Relaxed structures: Ru4NiAl5

A uniaxial stress strained Ru4NiAl5 along [010]. Positive strain is tensile. Indices refer to the conventional cell of the ordered crystal (C2/m). On the cubic axes of the simpler crystal in which Ni and Ru aren't told apart, [010] is of the type <110>. The atoms and the rest of the lattice relaxed, so that the only stress is the imposed one.

Ru4NiAl5 (C2/m), relaxed in r2SCAN+rVV10:
{"group": "C2/m", "cell": {"a": 12.544, "b": 4.179, "c": 5.112, "beta": 105.85}, "sites": [["Al", "2d", 0, 0.5, 0.5], ["Al", "4i", 0.1021, 0, 0.8963], ["Al", "4i", 0.2017, 0.5, 0.3022], ["Ni", "2b", 0, 0.5, 0], ["Ru", "4i", 0.0965, 0, 0.3853], ["Ru", "4i", 0.1973, 0.5, 0.7997]]}

Ru4NiAl5 (C2/m), -3% uniaxial strain along [010], relaxed in r2SCAN:
{"group": "C2/m", "cell": {"a": 12.693, "b": 4.062, "c": 5.161, "beta": 106.02}, "sites": [["Al", "2d", 0, 0.5, 0.5], ["Al", "4i", 0.1014, 0, 0.8974], ["Al", "4i", 0.2021, 0.5, 0.3025], ["Ni", "2b", 0, 0.5, 0], ["Ru", "4i", 0.0961, 0, 0.3844], ["Ru", "4i", 0.1976, 0.5, 0.7992]]}

Ru4NiAl5 (C2/m), -3% uniaxial strain along [010], relaxed in PBEsol:
{"group": "C2/m", "cell": {"a": 12.686, "b": 4.055, "c": 5.151, "beta": 106.13}, "sites": [["Al", "2d", 0, 0.5, 0.5], ["Al", "4i", 0.1009, 0, 0.8984], ["Al", "4i", 0.2015, 0.5, 0.3017], ["Ni", "2b", 0, 0.5, 0], ["Ru", "4i", 0.0965, 0, 0.3871], ["Ru", "4i", 0.1982, 0.5, 0.7994]]}

Ru4NiAl5 (C2/m), -3% uniaxial strain along [010], relaxed in r2SCAN+rVV10:
{"group": "C2/m", "cell": {"a": 12.667, "b": 4.054, "c": 5.151, "beta": 106.02}, "sites": [["Al", "2d", 0, 0.5, 0.5], ["Al", "4i", 0.1013, 0, 0.8976], ["Al", "4i", 0.202, 0.5, 0.3023], ["Ni", "2b", 0, 0.5, 0], ["Ru", "4i", 0.0961, 0, 0.3846], ["Ru", "4i", 0.1976, 0.5, 0.7991]]}

Ru4NiAl5 (C2/m), -3% uniaxial strain along [010], relaxed in HSE06:
{"group": "C2/m", "cell": {"a": 12.647, "b": 4.05, "c": 5.145, "beta": 105.94}, "sites": [["Al", "2d", 0, 0.5, 0.5], ["Al", "4i", 0.1025, 0, 0.8957], ["Al", "4i", 0.2034, 0.5, 0.3047], ["Ni", "2b", 0, 0.5, 0], ["Ru", "4i", 0.0956, 0, 0.3813], ["Ru", "4i", 0.197, 0.5, 0.799]]}

Ru4NiAl5 (C2/m), -1.5% uniaxial strain along [010], relaxed in r2SCAN:
{"group": "C2/m", "cell": {"a": 12.628, "b": 4.125, "c": 5.141, "beta": 105.93}, "sites": [["Al", "2d", 0, 0.5, 0.5], ["Al", "4i", 0.1018, 0, 0.8967], ["Al", "4i", 0.2019, 0.5, 0.3024], ["Ni", "2b", 0, 0.5, 0], ["Ru", "4i", 0.0962, 0, 0.3847], ["Ru", "4i", 0.1974, 0.5, 0.7994]]}

Ru4NiAl5 (C2/m), -1.5% uniaxial strain along [010], relaxed in PBEsol:
{"group": "C2/m", "cell": {"a": 12.613, "b": 4.118, "c": 5.131, "beta": 105.98}, "sites": [["Al", "2d", 0, 0.5, 0.5], ["Al", "4i", 0.1012, 0, 0.8979], ["Al", "4i", 0.2013, 0.5, 0.3015], ["Ni", "2b", 0, 0.5, 0], ["Ru", "4i", 0.0966, 0, 0.3875], ["Ru", "4i", 0.198, 0.5, 0.7995]]}

Ru4NiAl5 (C2/m), -1.5% uniaxial strain along [010], relaxed in r2SCAN+rVV10:
{"group": "C2/m", "cell": {"a": 12.602, "b": 4.117, "c": 5.13, "beta": 105.93}, "sites": [["Al", "2d", 0, 0.5, 0.5], ["Al", "4i", 0.1017, 0, 0.8968], ["Al", "4i", 0.2018, 0.5, 0.3022], ["Ni", "2b", 0, 0.5, 0], ["Ru", "4i", 0.0963, 0, 0.3849], ["Ru", "4i", 0.1974, 0.5, 0.7994]]}

Ru4NiAl5 (C2/m), -1.5% uniaxial strain along [010], relaxed in HSE06:
{"group": "C2/m", "cell": {"a": 12.592, "b": 4.113, "c": 5.123, "beta": 105.9}, "sites": [["Al", "2d", 0, 0.5, 0.5], ["Al", "4i", 0.1029, 0, 0.8947], ["Al", "4i", 0.2033, 0.5, 0.3046], ["Ni", "2b", 0, 0.5, 0], ["Ru", "4i", 0.0957, 0, 0.3814], ["Ru", "4i", 0.1969, 0.5, 0.7993]]}

Ru4NiAl5 (C2/m), +1.5% uniaxial strain along [010], relaxed in r2SCAN:
{"group": "C2/m", "cell": {"a": 12.521, "b": 4.251, "c": 5.105, "beta": 105.8}, "sites": [["Al", "2d", 0, 0.5, 0.5], ["Al", "4i", 0.1025, 0, 0.8956], ["Al", "4i", 0.2016, 0.5, 0.3024], ["Ni", "2b", 0, 0.5, 0], ["Ru", "4i", 0.0966, 0, 0.3856], ["Ru", "4i", 0.1971, 0.5, 0.8]]}

Ru4NiAl5 (C2/m), +1.5% uniaxial strain along [010], relaxed in PBEsol:
{"group": "C2/m", "cell": {"a": 12.49, "b": 4.243, "c": 5.096, "beta": 105.75}, "sites": [["Al", "2d", 0, 0.5, 0.5], ["Al", "4i", 0.1019, 0, 0.8971], ["Al", "4i", 0.2009, 0.5, 0.3012], ["Ni", "2b", 0, 0.5, 0], ["Ru", "4i", 0.097, 0, 0.3885], ["Ru", "4i", 0.1977, 0.5, 0.7998]]}

Ru4NiAl5 (C2/m), +1.5% uniaxial strain along [010], relaxed in r2SCAN+rVV10:
{"group": "C2/m", "cell": {"a": 12.493, "b": 4.242, "c": 5.094, "beta": 105.79}, "sites": [["Al", "2d", 0, 0.5, 0.5], ["Al", "4i", 0.1024, 0, 0.8958], ["Al", "4i", 0.2015, 0.5, 0.3022], ["Ni", "2b", 0, 0.5, 0], ["Ru", "4i", 0.0966, 0, 0.3858], ["Ru", "4i", 0.1971, 0.5, 0.8]]}

Ru4NiAl5 (C2/m), +1.5% uniaxial strain along [010], relaxed in HSE06:
{"group": "C2/m", "cell": {"a": 12.504, "b": 4.238, "c": 5.085, "beta": 105.92}, "sites": [["Al", "2d", 0, 0.5, 0.5], ["Al", "4i", 0.1039, 0, 0.8929], ["Al", "4i", 0.203, 0.5, 0.3046], ["Ni", "2b", 0, 0.5, 0], ["Ru", "4i", 0.0959, 0, 0.3815], ["Ru", "4i", 0.1965, 0.5, 0.7997]]}

Ru4NiAl5 (C2/m), +3% uniaxial strain along [010], relaxed in r2SCAN:
{"group": "C2/m", "cell": {"a": 12.477, "b": 4.314, "c": 5.089, "beta": 105.76}, "sites": [["Al", "2d", 0, 0.5, 0.5], ["Al", "4i", 0.1027, 0, 0.8952], ["Al", "4i", 0.2014, 0.5, 0.3024], ["Ni", "2b", 0, 0.5, 0], ["Ru", "4i", 0.0968, 0, 0.3861], ["Ru", "4i", 0.197, 0.5, 0.8003]]}

Ru4NiAl5 (C2/m), +3% uniaxial strain along [010], relaxed in PBEsol:
{"group": "C2/m", "cell": {"a": 12.439, "b": 4.306, "c": 5.081, "beta": 105.67}, "sites": [["Al", "2d", 0, 0.5, 0.5], ["Al", "4i", 0.1021, 0, 0.8969], ["Al", "4i", 0.2007, 0.5, 0.3011], ["Ni", "2b", 0, 0.5, 0], ["Ru", "4i", 0.0972, 0, 0.3892], ["Ru", "4i", 0.1976, 0.5, 0.8]]}

Ru4NiAl5 (C2/m), +3% uniaxial strain along [010], relaxed in r2SCAN+rVV10:
{"group": "C2/m", "cell": {"a": 12.449, "b": 4.305, "c": 5.079, "beta": 105.75}, "sites": [["Al", "2d", 0, 0.5, 0.5], ["Al", "4i", 0.1026, 0, 0.8954], ["Al", "4i", 0.2012, 0.5, 0.3022], ["Ni", "2b", 0, 0.5, 0], ["Ru", "4i", 0.0968, 0, 0.3864], ["Ru", "4i", 0.197, 0.5, 0.8002]]}

Ru4NiAl5 (C2/m), +3% uniaxial strain along [010], relaxed in HSE06:
{"group": "C2/m", "cell": {"a": 12.471, "b": 4.3, "c": 5.068, "beta": 105.96}, "sites": [["Al", "2d", 0, 0.5, 0.5], ["Al", "4i", 0.1043, 0, 0.8921], ["Al", "4i", 0.2028, 0.5, 0.3046], ["Ni", "2b", 0, 0.5, 0], ["Ru", "4i", 0.096, 0, 0.3816], ["Ru", "4i", 0.1963, 0.5, 0.7999]]}

Ru4NiAl5 (C2/m), +3% uniaxial strain along [010], other dimensions held, relaxed in r2SCAN:
{"group": "C2/m", "cell": {"a": 12.571, "b": 4.314, "c": 5.122, "beta": 105.85}, "sites": [["Al", "2d", 0, 0.5, 0.5], ["Al", "4i", 0.1029, 0, 0.895], ["Al", "4i", 0.2016, 0.5, 0.3027], ["Ni", "2b", 0, 0.5, 0], ["Ru", "4i", 0.0966, 0, 0.3855], ["Ru", "4i", 0.1971, 0.5, 0.8001]]}

Ru4NiAl5 (C2/m), +3% uniaxial strain along [010], other dimensions held, relaxed in PBEsol:
{"group": "C2/m", "cell": {"a": 12.548, "b": 4.306, "c": 5.113, "beta": 105.85}, "sites": [["Al", "2d", 0, 0.5, 0.5], ["Al", "4i", 0.1023, 0, 0.8965], ["Al", "4i", 0.201, 0.5, 0.3014], ["Ni", "2b", 0, 0.5, 0], ["Ru", "4i", 0.097, 0, 0.3885], ["Ru", "4i", 0.1977, 0.5, 0.7998]]}

Ru4NiAl5 (C2/m), +3% uniaxial strain along [010], other dimensions held, relaxed in r2SCAN+rVV10:
{"group": "C2/m", "cell": {"a": 12.544, "b": 4.305, "c": 5.112, "beta": 105.85}, "sites": [["Al", "2d", 0, 0.5, 0.5], ["Al", "4i", 0.1028, 0, 0.8952], ["Al", "4i", 0.2015, 0.5, 0.3025], ["Ni", "2b", 0, 0.5, 0], ["Ru", "4i", 0.0967, 0, 0.3858], ["Ru", "4i", 0.1971, 0.5, 0.8001]]}

Ru4NiAl5 (C2/m), +3% uniaxial strain along [010], other dimensions held, relaxed in HSE06:
{"group": "C2/m", "cell": {"a": 12.546, "b": 4.3, "c": 5.102, "beta": 105.91}, "sites": [["Al", "2d", 0, 0.5, 0.5], ["Al", "4i", 0.1044, 0, 0.8922], ["Al", "4i", 0.2031, 0.5, 0.305], ["Ni", "2b", 0, 0.5, 0], ["Ru", "4i", 0.0959, 0, 0.3814], ["Ru", "4i", 0.1964, 0.5, 0.7999]]}
